Relaxed structures: ZnGeO3

In ZnGeO3, every Zn atom was replaced by Mg or Cd. Each began in the structure of ZnGeO3, and the atoms and the lattice relaxed within its symmetry.

ZnGeO3 (R-3), relaxed in optPBE-vdW (VASP):
{"group": "R-3", "cell": {"a": 5.055, "c": 14.07}, "sites": [["Ge", "6c", 0, 0, 0.3439], ["O", "18f", 0.0153, 0.6381, 0.9236], ["Zn", "6c", 0, 0, 0.1308]]}

ZnGeO3 (R-3), relaxed in r2SCAN+D3(BJ)-ATM (our DFT code):
{"group": "R-3", "cell": {"a": 4.958, "c": 13.811}, "sites": [["Ge", "6c", 0, 0, 0.3438], ["O", "18f", 0.0151, 0.3765, 0.9236], ["Zn", "6c", 0, 0, 0.1328]]}

ZnGeO3 (R-3), relaxed in PBEsol+D3(BJ) (SIESTA):
{"group": "R-3", "cell": {"a": 5.001, "c": 13.666}, "sites": [["Ge", "6c", 0, 0, 0.3454], ["O", "18f", 0.0183, 0.6393, 0.9212], ["Zn", "6c", 0, 0, 0.131]]}

MgGeO3 (R-3), relaxed in PBEsol+D3(BJ) (SIESTA):
{"group": "R-3", "cell": {"a": 4.986, "c": 13.694}, "sites": [["Ge", "6c", 0, 0, 0.3476], ["Mg", "6c", 0, 0, 0.14], ["O", "18f", 0.0201, 0.6421, 0.9212]]}

CdGeO3 (R-3), relaxed in r2SCAN (our DFT code):
{"group": "R-3", "cell": {"a": 5.111, "c": 15.015}, "sites": [["Cd", "6c", 0, 0, 0.1336], ["Ge", "6c", 0, 0, 0.3405], ["O", "18f", 0.0103, 0.3933, 0.929]]}

CdGeO3 (R-3), relaxed in optPBE-vdW (VASP):
{"group": "R-3", "cell": {"a": 5.204, "c": 15.233}, "sites": [["Cd", "6c", 0, 0, 0.1322], ["Ge", "6c", 0, 0, 0.3408], ["O", "18f", 0.0107, 0.6165, 0.9287]]}

CdGeO3 (R-3), relaxed in r2SCAN+D3(BJ)-ATM (our DFT code):
{"group": "R-3", "cell": {"a": 5.103, "c": 14.97}, "sites": [["Cd", "6c", 0, 0, 0.1336], ["Ge", "6c", 0, 0, 0.3406], ["O", "18f", 0.0103, 0.6169, 0.9288]]}

CdGeO3 (R-3), relaxed in HSE06 (our DFT code):
{"group": "R-3", "cell": {"a": 5.105, "c": 15.032}, "sites": [["Cd", "6c", 0, 0, 0.1327], ["Ge", "6c", 0, 0, 0.3402], ["O", "18f", 0.0103, 0.3929, 0.9294]]}

CdGeO3 (R-3), relaxed in PBEsol+D3(BJ) (SIESTA):
{"group": "R-3", "cell": {"a": 5.155, "c": 14.787}, "sites": [["Cd", "6c", 0, 0, 0.1304], ["Ge", "6c", 0, 0, 0.3414], ["O", "18f", 0.0128, 0.3975, 0.9262]]}

CdGeO3 (R-3), held on the lattice of ZnGeO3, relaxed in r2SCAN (our DFT code):
{"group": "R-3", "cell": {"a": 4.966, "c": 13.852}, "sites": [["Cd", "6c", 0, 0, 0.1283], ["Ge", "6c", 0, 0, 0.3416], ["O", "18f", 0.0099, 0.3995, 0.9243]]}

CdGeO3 (R-3), held on the lattice of ZnGeO3, relaxed in PBEsol (our DFT code):
{"group": "R-3", "cell": {"a": 4.982, "c": 13.829}, "sites": [["Cd", "6c", 0, 0, 0.127], ["Ge", "6c", 0, 0, 0.3417], ["O", "18f", 0.0106, 0.4, 0.9235]]}

CdGeO3 (R-3), held on the lattice of ZnGeO3, relaxed in optPBE-vdW (VASP):
{"group": "R-3", "cell": {"a": 5.055, "c": 14.071}, "sites": [["Cd", "6c", 0, 0, 0.1275], ["Ge", "6c", 0, 0, 0.3419], ["O", "18f", 0.0104, 0.4002, 0.9242]]}

CdGeO3 (R-3), held on the lattice of ZnGeO3, relaxed in r2SCAN+D3(BJ)-ATM (our DFT code):
{"group": "R-3", "cell": {"a": 4.958, "c": 13.811}, "sites": [["Cd", "6c", 0, 0, 0.128], ["Ge", "6c", 0, 0, 0.3416], ["O", "18f", 0.0099, 0.6099, 0.9241]]}

CdGeO3 (R-3), held on the lattice of ZnGeO3, relaxed in HSE06 (our DFT code):
{"group": "R-3", "cell": {"a": 4.963, "c": 13.903}, "sites": [["Cd", "6c", 0, 0, 0.1293], ["Ge", "6c", 0, 0, 0.3416], ["O", "18f", 0.0101, 0.6122, 0.925]]}

CdGeO3 (R-3), held on the lattice of ZnGeO3, relaxed in PBEsol+D3(BJ) (SIESTA):
{"group": "R-3", "cell": {"a": 5.0, "c": 13.666}, "sites": [["Cd", "6c", 0, 0, 0.122], ["Ge", "6c", 0, 0, 0.3421], ["O", "18f", 0.0117, 0.6057, 0.9208]]}
